Crystal record: AgSn2Sb3 (Cc)

AgSn2Sb3 was built from AgSn2As3 (Cc) by replacing As by Sb.

PBEsol: plane-wave DFT (our DFT code), gave the structure
PET-OMat-S: machine-learned potential, relaxed for itself
r2SCAN: meta-GGA DFT (VASP), at the PBEsol geometry
mTASK: meta-GGA DFT (VASP), at the PBEsol geometry

Computing times, on virtual CPUs of a shared Intel Xeon server
Method | k-points | One run
PBEsol (our DFT code) | 5×5×5 | 5.2 min on 1 CPU
r2SCAN (VASP) | 5×5×5 | not given
mTASK (VASP) | 5×5×5 | not given
PET-OMat-S | n/a | under 1 s on 1 CPU
One run is the wall time to compute the 12-atom cell from scratch, at fixed geometry with those k-points, plus any analysis of its bands, orbitals and charges, which differs between methods.

mTASK is a more strongly nonlocal form of the meta-GGA TASK, made for the gaps of low-dimensional materials. The density of states is a broadened average over interpolated bands, and can be 20% or more from the value at the Fermi level itself.

The crystal is monoclinic (Cc). Its primitive cell in extended XYZ format, in Å:
12
Lattice="3.937 -6.8513 -0.006 3.937 6.8513 -0.006 -2.607 0 7.4426" pbc="T T T"
Sb 2.734 1.123 6.464
Sb 4.037 -1.123 2.743
Sb 3.815 3.481 2.757
Sb 2.512 -3.481 6.478
Sb -1.479 -1.022 6.389
Sb -0.176 1.022 2.668
Ag 3.93 -5.682 0.006
Ag 2.626 5.682 3.727
Sn 2.614 -3.439 3.612
Sn 1.31 3.439 7.333
Sn 1.165 -1.105 7.33
Sn 2.468 1.105 3.608

At 0 K, PET-OMat-S finds no imaginary vibration at the zone centre. In PBEsol it is unstable against its elements.

Formation energy (eV/atom): PBEsol gives 0.079, PET-OMat-S gives 0.045
Volume per atom (Å³): PBEsol gives 33.44, PET-OMat-S gives 35.39
Bulk modulus (GPa): PET-OMat-S gives 37
Density of states within 0.4 eV of E_F (states/eV per atom): PBEsol gives 0.17, r2SCAN gives 0.12, mTASK gives 0.07

It has no band gap in PBEsol.